TlGaSSe (P3m1)

TlGaSSe was built from InGaSSe (P3m1; itself made from GaSe by substitution) by replacing In by Tl.

Method
PBE+D3(BJ): plane-wave DFT (GPAW), gave the structure
HSE06: hybrid DFT (our DFT code), at the PBE+D3(BJ) geometry
r2SCAN+rVV10: meta-GGA DFT (VASP), at the PBE+D3(BJ) geometry
LDA: plane-wave DFT (VASP), at the PBE+D3(BJ) geometry

Computing times, on virtual CPUs of a shared Intel Xeon (Granite Rapids) server
Method | k-points | One run
PBE+D3(BJ) (GPAW) | 11×11×3 | 3.3 min on 2 CPUs
LDA (VASP) | 11×11×3 | not given
r2SCAN+rVV10 (VASP) | 11×11×3 | not given
HSE06 (our DFT code) | 6×6×1 | not given
One run is the wall time to compute the 8-atom cell from scratch, at fixed geometry with those k-points, plus any analysis of its bands, orbitals and charges, which differs between methods.

Spin-orbit coupling is left out of the properties listed below, though the crystal holds Tl. The formation energy's elemental references include the S8 molecule.

Structure
The crystal is trigonal, P3m1 (No. 156), with a = 3.867 Å, c = 15.934 Å. Its sites are S 1a (0, 0, 0.1447), 1c (2/3, 1/3, 0.3226); Ga 1b (1/3, 2/3, 0.0845), 1b (1/3, 2/3, 0.9300); Se 1a (0, 0, 0.8585), 1c (2/3, 1/3, 0.6743); Tl 1a (0, 0, 0.4040), 1a (0, 0, 0.5815).

Properties
Property | Method and value
Band gap (eV) | PBE+D3(BJ) gives 0.15, HSE06 gives 0.76, r2SCAN+rVV10 gives 0.38, LDA gives 0.05
Formation energy (eV/atom) | PBE+D3(BJ) gives −0.374
Volume per atom (Å³) | PBE+D3(BJ) gives 25.80

The PBE+D3(BJ) gap is so narrow that the bands may be crossed or inverted.